Trigonal Ge2V3C3Sn2 from first principles

Ge2V3C3Sn2 was modelled from Ge2Si3C3Sn2 (P3m1; itself made from SiC by substitution) by replacing Si by V.

Structure relaxed by PBE in the program VASP. Also run on that structure: MS2 (VASP). Relaxed separately: the machine-learned potential MACE-MPA-0.

Computing times, on virtual CPUs of a shared server
Method | k-points | One run
PBE (VASP) | 10×10×2 | 4.4 min on 4 CPUs
MS2 (VASP) | 10×10×2 | 43 min on 2 CPUs
MACE-MPA-0 | n/a | under 1 s on 1 CPU
One run is the wall time to compute the 10-atom cell from scratch, at fixed geometry with those k-points, plus any analysis of its bands, orbitals and charges, which differs between methods.

A machine-learned potential finds that this structure, once disturbed, distorts and gains at least 163 meV per atom. The formation energy's elemental references include diamond-cubic C. The spins were started parallel, and another order may lie lower.

The crystal is trigonal, P3m1 (No. 156), with a = 3.398 Å, c = 16.984 Å. Its sites are C 1a (0, 0, 0.9469), 1b (1/3, 2/3, 0.3331), 1c (2/3, 1/3, 0.7631); V 1c (2/3, 1/3, 0.9747), 1b (1/3, 2/3, 0.2203), 1c (2/3, 1/3, 0.6466); Ge 1c (2/3, 1/3, 0.1203), 1a (0, 0, 0.5477); Sn 1a (0, 0, 0.3857), 1a (0, 0, 0.8117).

At 0 K, MACE-MPA-0 finds it unstable, with imaginary vibration in a supercell of 40 atoms (down to 37i cm⁻¹). In PBE it is unstable against its elements.

Property | Method and value
Formation energy (eV/atom) | PBE gives 0.678, MACE-MPA-0 gives 0.510
Spin moment per atom (μB) | PBE gives 0.44, MS2 gives 0.56
Volume per atom (Å³) | PBE gives 16.99, MACE-MPA-0 gives 16.46
Bulk modulus (GPa) | MACE-MPA-0 gives 93

It has no band gap in PBE, and the states at the Fermi level are mainly V d. Local-orbital LDA in the program CP2K has no result, as it didn't converge within the allowed steps.